Relaxed structures: GeO2

In GeO2, a fraction x of the Ge atoms was replaced by Si. Every composition used one cell of 12 atoms with 4 of these sites, and the atoms and the lattice relaxed.

GeO2 (P41212), relaxed in LAK (VASP):
{"group": "P4_12_12", "cell": {"a": 4.976, "c": 7.186}, "sites": [["Ge", "4a", 0.1682, 0.8318, 0.25], ["O", "8b", 0.1785, 0.2242, 0.7902]]}

SiGeO4 (C2221), relaxed in LAK (VASP):
{"group": "C222_1", "cell": {"a": 7.024, "b": 7.035, "c": 6.942}, "sites": [["Ge", "4a", 0.1803, 0, 0], ["O", "8c", 0.0332, 0.1942, 0.9423], ["O", "8c", 0.1841, 0.4532, 0.7078], ["Si", "4b", 0, 0.3208, 0.75]]}
